InAlS3 (P63/mmc)

The starting structure is that of InGaO3 (P6_3/mmc), with Ga replaced by Al and O replaced by S.

We optimised the atoms and lattice with plane-wave PBE in VASP, keeping the symmetry. We then ran the hybrid HSE03 (VASP) and r2SCAN (VASP) on the result. For comparison we relaxed it with the machine-learned potential PET-OMat-S.

Computing times, on virtual CPUs of a shared server
Method | k-points | One run
PBE (VASP) | 9×9×2 | 2.7 min on 1 CPU
r2SCAN (VASP) | 9×9×2 | 5.1 min on 2 CPUs
HSE03 (VASP) | 5×5×1 | 5.4 min on 4 CPUs
PET-OMat-S | n/a | under 1 s on 1 CPU
One run is the wall time to compute the 10-atom cell from scratch, at fixed geometry with those k-points, plus any analysis of its bands, orbitals and charges, which differs between methods.

The formation energy's elemental references include the S8 molecule.

Property | Method and value
Band gap (eV) | PBE gives 0.96, HSE03 gives 1.75, r2SCAN gives 1.55
Formation energy (eV/atom) | PBE gives −0.715, PET-OMat-S gives −0.726
Volume per atom (Å³) | PBE gives 21.10, PET-OMat-S gives 21.09
Bulk modulus (GPa) | PBE gives 78, PET-OMat-S gives 78
Harmonic-mean electron mass (m_e) | r2SCAN gives 0.172
Harmonic-mean hole mass (m_e) | r2SCAN gives 0.92
Shear modulus (GPa) | PBE gives 32, PET-OMat-S gives 32
Highest TO phonon at Γ (cm⁻¹) | PBE gives 428, PET-OMat-S gives 431

In PBE the gap is nearly direct; the valence edge is mainly S p; the conduction edge is mainly S s, In s and Al s.

At 0 K, PBE finds a vibration that is very soft or unstable.

data_InAlS3
_symmetry_space_group_name_H-M 'P63/mmc'
_symmetry_Int_Tables_number 194
_cell_length_a 3.979
_cell_length_b 3.979
_cell_length_c 15.391
_cell_angle_alpha 90
_cell_angle_beta 90
_cell_angle_gamma 120
loop_
_atom_site_label
_atom_site_fract_x
_atom_site_fract_y
_atom_site_fract_z
Al1 0.3333 0.6667 0.25
S1 0.3333 0.6667 0.0897
S2 0 0 0.25
In1 0 0 0

Al has 5 S at 2.30 to 2.47 Å; In has 6 S at 2.68 Å.